Crystal record: PtNiAgIn2 (P3m1)

This crystal was modelled from PdNiAgIn2 (P3m1; itself made from Ni2In3 by substitution) by replacing Pd by Pt.

We optimised the atoms and lattice with plane-wave r2SCAN in our DFT code, keeping the symmetry. For comparison we relaxed it with the hybrid HSE06 (our DFT code), PBEsol (our DFT code) and the machine-learned potential PET-OMat-S.

Computing times, on virtual CPUs of a shared AMD EPYC server
Method | k-points | One run
r2SCAN (our DFT code) | 9×9×6 | 51 s on 1 CPU
r2SCAN (VASP) | 9×9×6 | not given
PBEsol (our DFT code) | 9×9×6 | 38 s on 1 CPU
r2SCAN+rVV10 (our DFT code) | 9×9×6 | 42 s on 1 CPU
HSE06 (our DFT code) | 7×7×5 | 89 s on 2 CPUs
RPA@PBEsol (VASP) | n/a | not given
PET-OMat-S | n/a | under 1 s on 1 CPU
PBEsol+DMFT (w2dynamics) | 12×12×8 | not given
One run is the wall time to compute the 5-atom cell from scratch, at fixed geometry with those k-points, plus any analysis of its bands, orbitals and charges, which differs between methods. The RPA's time for a cell covers about twenty starts of its program, on the primitive cell and several k-meshes, which count as one run. DMFT's k-points and times are for primitive cells, which can have fewer atoms, and one run covers its bands and all the iterations of its loop.

The properties listed below are for a state with no moment on Ni. HSE06 tends to make a metal's bands too wide and its moments too large, so a GGA is often nearer to measurement. The density of states is a broadened average over interpolated bands, and can be 20% or more from the value at the Fermi level itself.

Trigonal, P3m1 (No. 156), with a = 4.372 Å, c = 5.475 Å
Ni 1a (0, 0, 0.121)
Pt 1b (1/3, 2/3, 0.854)
Ag 1b (1/3, 2/3, 0.354)
In 1a (0, 0, 0.617), 1c (2/3, 1/3, 0.054)

Property | r2SCAN | HSE06 | PBEsol | PET-OMat-S
Formation energy (eV/atom) | −0.256 | −0.292 | −0.224 | −0.218
Volume per atom (Å³) | 18.12 | 18.22 | 17.78 | 18.75
Bulk modulus (GPa) | n/a | 113 | 126 | 101
Density of states at E_F (states/eV per atom) | 0.51 | 0.41 | 0.51 | n/a
Shear modulus (GPa) | n/a | n/a | 41 | 28
Debye temperature from elasticity (K) | n/a | n/a | 246 | 208
Highest phonon at Γ (cm⁻¹) | 220 | 213 | 228 | 208

It has no band gap in r2SCAN. It has none in HSE06 either. Dynamical mean-field theory (PBEsol+DMFT in w2dynamics; U = 8.5 eV and J = 0.93 eV on Ni d) describes the paramagnet at 600 K. Such results depend on U and J. The paramagnet is a Fermi liquid. It has a mass enhancement of 1.2 and no large unscreened d moment.

At 0 K, r2SCAN finds no imaginary vibration at the zone centre. The RPA's numerical error is about 5 meV per atom in a crystal with a clear gap and 15 in one without (40 in a magnetic metal), or at times three times that, so it doesn't resolve smaller differences. Its formation energies count from magnetic elements whose own energies can be 0.1 to 0.2 eV per atom off. In RPA@PBEsol (VASP), at the r2SCAN geometry and so with some strain energy, this crystal's formation energy from the elements is −0.241 eV/atom.